Relaxed structures: SrSb2O6

One point defect at a time was put into SrSb2O6: O vacancy; Sb vacancy; Li interstitial. The perfect cell has 27 atoms. Its lattice was held, and the atoms relaxed.

A neutral O vacancy in SrSb2O6 (P-31m), 27-atom cell, relaxed in PBEsol:
26
Lattice="2.6501 -4.59 -5.3701 -5.3001 0 -5.3701 2.6501 4.59 -5.3701" pbc="T T T"
O -1.666 -2.886 -12.292
O 3.235 0.022 -12.293
O -1.599 2.813 -12.293
Sr -0.005 -0.009 -10.724
O -0.97 -1.68 -9.34
O 1.99 -0.005 -9.164
O -0.999 1.721 -9.164
O 1.655 2.867 -9.198
O 1.613 -2.87 -9.125
O -3.292 -0.038 -9.125
Sb -0.075 -3.006 -8.067
Sb -2.566 -1.569 -8.067
Sb 2.668 1.534 -8.07
Sb -0.005 3.077 -8.07
Sb 2.635 -1.541 -8.027
Sb -2.652 1.511 -8.027
O 0.971 -1.682 -6.918
O -1.942 0 -6.918
O 3.325 0 -6.944
O 1.022 1.771 -6.941
O -1.663 2.879 -6.944
Sr 2.624 4.545 -5.385
Sr 0.046 0.079 -5.337
O 1.665 -2.891 -3.819
O -3.337 -0.004 -3.819
O 1.624 2.814 -3.797

A neutral Sb vacancy in SrSb2O6 (P-31m), 27-atom cell, spin-polarized, relaxed in PBEsol:
{"group": "R32", "cell": {"a": 9.18, "c": 16.11}, "sites": [["O", "18f", 0.0704, 0.2151, 0.082], ["O", "18f", 0.0814, 0.2134, 0.407], ["O", "18f", 0.0899, 0.2068, 0.7285], ["Sb", "6c", 0, 0, 0.3411], ["Sb", "9d", 0, 0.3262, 0], ["Sr", "9e", 0, 0.6495, 0.5]]}

A neutral Li interstitial in SrSb2O6 (P-31m), 27-atom cell, relaxed in PBEsol:
{"group": "R-3m", "cell": {"a": 9.18, "c": 16.11}, "sites": [["Li", "3a", 0, 0, 0], ["O", "18h", 0.0824, 0.5412, 0.0709], ["O", "18h", 0.0848, 0.5424, 0.4012], ["O", "18h", 0.0997, 0.5498, 0.733], ["Sb", "18f", 0, 0.334, 0], ["Sr", "3b", 0, 0, 0.5], ["Sr", "6c", 0, 0, 0.1771]]}
